Crystal record: Nb2Ti2CN2 (Imm2)

This crystal was derived from Nb2Mo2CN2 (Imm2; itself made from Nb4N3 by substitution) by replacing Mo by Ti.

Structure relaxed by r2SCAN in a DFT program. Relaxed separately: the hybrid HSE06 and PBEsol.

Computing times, on virtual CPUs of a shared AMD EPYC server
Method | k-points | One run
r2SCAN | 12×12×12 | 2.6 min on 1 CPU
PBEsol | 12×12×12 | 83 s on 1 CPU
r2SCAN+SOC | 12×12×12 | 3.3 min on 2 CPUs
HSE03 | 10×10×10 | 61 s on 8 CPUs
HSE06 | 10×10×10 | 64 s on 8 CPUs
One run is the wall time to compute the 7-atom cell from scratch, at fixed geometry with those k-points, plus any analysis of its bands, orbitals and charges, which differs between methods.

The formation energy's elemental references include diamond-cubic C. The resistivity is only the part that phonons cause in a perfect, ordered crystal, by the Boltzmann equation with harmonic phonons and no thermal expansion. In tests, half of 74 compounds measured 1.1 to 2 times r2SCAN's value, or 1.2 to 2.1 times PBEsol's, in part from their defects. A quarter measured more, carbides often several times as much, and a few about a third less than was computed. The mean over directions is the inverse of the mean conductivity, and is near a polycrystal's value. HSE06 tends to make a metal's bands too wide and its moments too large, so a GGA is often nearer to measurement.

{"space_group": "Imm2 (No. 44)", "abc_angstrom": [4.3, 4.364, 8.681], "angles": [90, 90, 90], "sites": [["C", "2a", 0, 0, 0.004], ["N", "2b", 0.5, 0, 0.246], ["N", "2b", 0, 0.5, 0.2534], ["Nb", "2a", 0, 0, 0.7623], ["Nb", "2b", 0.5, 0, 0.4999], ["Ti", "2b", 0, 0.5, 0.4999], ["Ti", "2a", 0, 0, 0.2345]]}

Method | Formation energy (eV/atom) | Volume per atom (Å³) | Resistivity from phonons at 300 K (mean over directions), in μΩ cm | Bulk modulus (GPa)
r2SCAN | −1.238 | 11.63 | 48.3 | n/a
HSE06 | −1.202 | 11.43 | n/a | n/a
PBEsol | −1.226 | 11.39 | 39.0 | 261

It has no band gap in r2SCAN, and the states at the Fermi level are mainly Nb d and Ti d. It has none in HSE03 or HSE06 either.

At 0 K, r2SCAN finds no imaginary vibration in a supercell of 448 atoms.